Computed properties of In2B3N3As2 (R3m)

The starting structure is that of BN (F-43m), with 2/5 of the N replaced by As and 2/5 of the B replaced by In in one ordered arrangement.

How was it computed?
The geometry is from r2SCAN+rVV10 (our DFT code, 500 eV cutoff) under symmetry constraints. Values from rVV10 (our DFT code) follow a separate relaxation.

Computing times, on virtual CPUs of a shared Intel Xeon (Granite Rapids) server
Method | k-points | One run
r2SCAN+rVV10 (our DFT code) | 12×12×12 | 2.6 min on 4 CPUs
r2SCAN+rVV10 (VASP) | 12×12×12 | not given
rVV10 (our DFT code) | 12×12×12 | 3.4 min on 2 CPUs
r2SCAN (our DFT code) | 12×12×12 | 5.7 min on 1 CPU
One run is the wall time to compute the 10-atom cell from scratch, at fixed geometry with those k-points, plus any analysis of its bands, orbitals and charges, which differs between methods.

A machine-learned potential finds that this structure, once disturbed, distorts and gains at least 240 meV per atom. The density of states is a broadened average over interpolated bands, and can be 20% or more from the value at the Fermi level itself. The k-mesh alone can make changes of about 3% in the density of states, so its trend here is hardly resolved.

What does the calculation predict?
Property | r2SCAN+rVV10 | rVV10
Formation energy (eV/atom) | 0.086 | 0.190
Volume per atom (Å³) | 12.88 | 13.54
Density of states at E_F (states/eV per atom) | 0.14 | 0.17

It has no band gap in r2SCAN+rVV10. With 16×16×16 k-points in place of 12×12×12, r2SCAN+rVV10 gives a density of states at E_F of 0.11 states/eV per atom.

What is known of its stability?
In r2SCAN+rVV10 it is unstable against its elements.

Where are the atoms?
The crystal is trigonal (R3m). Its primitive cell in POSCAR format:
In2B3N3As2
1.0
-3.0102 0 0
1.5051 -2.6069 0
1.5051 0.869 16.4191
B N As In
3 3 2 2
Direct
0.1435 0.5718 0.7153
0.3944 0.1972 0.5916
0.6438 0.8219 0.4657
0.4552 0.2276 0.6828
0.7057 0.8529 0.5586
0.1225 0.0612 0.1837
0.2284 0.6142 0.8426
0.9395 0.4697 0.4092
0.0344 0.0172 0.0516
0.8325 0.4163 0.2488